Relaxed structures: NbSSe

In NbSSe, one Nb atom in 8 was replaced by Fe or W. All runs used one cell of 24 atoms, in which the atoms and the lattice relaxed.

NbSSe (P-3m1), relaxed in rev-vdW-DF2 (VASP):
{"group": "P-3m1", "cell": {"a": 3.388, "c": 12.239}, "sites": [["Nb", "2c", 0, 0, 0.2647], ["S", "2d", "1/3", "2/3", 0.6116], ["Se", "2d", "1/3", "2/3", 0.8767]]}

Fe substituting for Nb in NbSSe (P-3m1), 1 in 8, relaxed in rev-vdW-DF2 (VASP) (doubtful):
{"group": "P3m1", "cell": {"a": 6.717, "c": 12.257}, "sites": [["Fe", "1a", 0, 0, 0.2631], ["Nb", "1a", 0, 0, 0.7359], ["Nb", "3d", 0.5017, 0.0034, 0.266], ["Nb", "3d", 0.5047, 0.0094, 0.7346], ["S", "1b", "1/3", "2/3", 0.6135], ["S", "1c", "2/3", "1/3", 0.3911], ["S", "3d", 0.1583, 0.3167, 0.3822], ["S", "3d", 0.3299, 0.165, 0.6097], ["Se", "1b", "1/3", "2/3", 0.8743], ["Se", "1c", "2/3", "1/3", 0.1233], ["Se", "3d", 0.1597, 0.3193, 0.1293], ["Se", "3d", 0.3332, 0.1666, 0.8778]]}

W substituting for Nb in NbSSe (P-3m1), 1 in 8, relaxed in rev-vdW-DF2 (VASP):
{"group": "P3m1", "cell": {"a": 6.741, "c": 12.298}, "sites": [["Nb", "1a", 0, 0, 0.7353], ["Nb", "3d", 0.5014, 0.0028, 0.7346], ["Nb", "3d", 0.5059, 0.0119, 0.2651], ["S", "1b", "1/3", "2/3", 0.6116], ["S", "1c", "2/3", "1/3", 0.3931], ["S", "3d", 0.1648, 0.3296, 0.3859], ["S", "3d", 0.3319, 0.166, 0.6108], ["Se", "1b", "1/3", "2/3", 0.8752], ["Se", "1c", "2/3", "1/3", 0.1199], ["Se", "3d", 0.165, 0.33, 0.1271], ["Se", "3d", 0.3332, 0.1666, 0.8763], ["W", "1a", 0, 0, 0.2651]]}
